Tetragonal Ta3NbC4 from first principles

The starting structure is that of TaC (Fm-3m), with 1/4 of the Ta replaced by Nb in one ordered arrangement.

How was it computed?
Structure relaxed by PBEsol in our DFT code. Relaxed separately: the machine-learned potential PET-OMAD-S, r2SCAN (our DFT code) and rev-vdW-DF2 (VASP).

Computing times, on virtual CPUs of a shared Intel Xeon (Granite Rapids) server
Method | k-points | One run
PBEsol (our DFT code) | 12×12×12 | 69 s on 1 CPU
rev-vdW-DF2 (VASP) | 12×12×12 | not given
r2SCAN (our DFT code) | 12×12×12 | 1.7 min on 1 CPU
PET-OMAD-S | n/a | under 1 s on 1 CPU
One run is the wall time to compute the 8-atom cell from scratch, at fixed geometry with those k-points, plus any analysis of its bands, orbitals and charges, which differs between methods.

The density of states is a broadened average over interpolated bands, and can be 20% or more from the value at the Fermi level itself. The formation energy's elemental references include diamond-cubic C.

Where are the atoms?
The crystal is tetragonal (I4/mmm). Its primitive cell in POSCAR format:
Ta3NbC4
1.0
-2.2215 2.2215 4.4416
2.2215 -2.2215 4.4416
2.2215 2.2215 -4.4416
C Nb Ta
4 1 3
Direct
0 0.5 0.5
0.7484 0.7484 0
0.5 0 0.5
0.2516 0.2516 0
0 0 0
0.25 0.75 0.5
0.75 0.25 0.5
0.5 0.5 0

What does the calculation predict?
Property | PBEsol | PET-OMAD-S | r2SCAN | rev-vdW-DF2
Formation energy (eV/atom) | −0.673 | −0.676 | −0.730 | −0.654
Volume per atom (Å³) | 10.96 | 10.96 | 11.14 | 11.19
Bulk modulus (GPa) | 340 | 299 | 333 | n/a
Density of states at E_F (states/eV per atom) | 0.33 | n/a | 0.32 | 0.34
Shear modulus (GPa) | 235 | 149 | 232 | n/a
Debye temperature from elasticity (K) | 632 | 507 | 629 | n/a
Highest phonon at Γ (cm⁻¹) | 632 | 629 | 619 | n/a

It has no band gap in PBEsol, and the states at the Fermi level are mainly Ta d, C p and Nb d.

What is known of its stability?
At 0 K, PBEsol finds an imaginary vibration in a supercell of 216 atoms, which may only come from too few k-points, though r2SCAN finds no imaginary vibration at the zone centre.